LuNi3Si7 (R-3c)

The starting structure is that of LuAu3Al7 (R-3c), with Au replaced by Ni, and Al replaced by Si.

VASP relaxed the atoms and the lattice in PBE, with PBE PAW potentials (Si, Ni_pv, Lu_3), a 520 eV cutoff, Gaussian smearing of 0.1 eV and 4×4×4 k-points along the computed cell's own vectors. The spins are collinear and spin–orbit coupling is left out, so no moment has an orbital part. An atom's moment is the part within a sphere round it, so the atoms' moments needn't add up to the cell's.

Computing times, on virtual CPUs of a shared server
Method | k-points | Work | Runs | Total CPU time
PBE (VASP) | 4×4×4 | 1 cell of 22 atoms, relaxed | 5 | 2.1 h
A total includes any relaxation, mostly from another method's geometry, and further runs for band edges, spin states, other properties or references, whose cells and meshes can differ.

The PBE formation energy is against the pure elements, each relaxed by the same method, and has no fitted corrections. In a test on known compounds, such values lay typically 0.05 eV per atom from measured enthalpies, and over 0.18 in one case of ten. It doesn't show whether the crystal is stable against other compounds.

The crystal is trigonal (R-3c). Its 22-atom cell in POSCAR format:
LuNi3Si7
1.0
3.734 2.1559 6.2741
-3.734 2.1559 6.2741
0 -4.3117 6.2741
Si Ni Lu
14 6 2
Direct
0.352 0.5746 0.1687
0.5746 0.1687 0.352
0.1687 0.352 0.5746
0.3313 0.9254 0.148
0.9254 0.148 0.3313
0.148 0.3313 0.9254
0.648 0.4254 0.8313
0.4254 0.8313 0.648
0.75 0.75 0.75
0.25 0.25 0.25
0.852 0.6687 0.0746
0.0746 0.852 0.6687
0.6687 0.0746 0.852
0.8313 0.648 0.4254
0.9345 0.25 0.5655
0.25 0.5655 0.9345
0.5655 0.9345 0.25
0.0655 0.75 0.4345
0.75 0.4345 0.0655
0.4345 0.0655 0.75
0.5 0.5 0.5
0 0 0

Spin moments in μB, in the same order of atoms:
PBE: 0.00 0.00 0.00 0.00 0.00 0.00 0.00 0.00 0.00 0.00 0.00 0.00 0.00 0.00 0.00 0.00 0.00 0.00 0.00 0.00 0.00 0.00

Property | Method and value
Net spin moment of the 22-atom cell | PBE gives 0.00 μB
Formation energy | PBE gives −0.388 eV/atom
Volume | PBE gives 13.77 Å³ per atom

In PBE the state given has no atom with a moment of 0.1 μB or more, and no gap or one of under 0.1 eV. Its spins started with sizes of 1.5 μB on Ni. The crystal was first relaxed from a start with parallel spins, and two other patterns of signs were then tried at that geometry. Both ended with much the same moments as the first. An order that wasn't tried may lie lower. The relaxation kept the symmetry of the atoms and their starting spins. Any distortions of under 0.02 Å were then averaged out.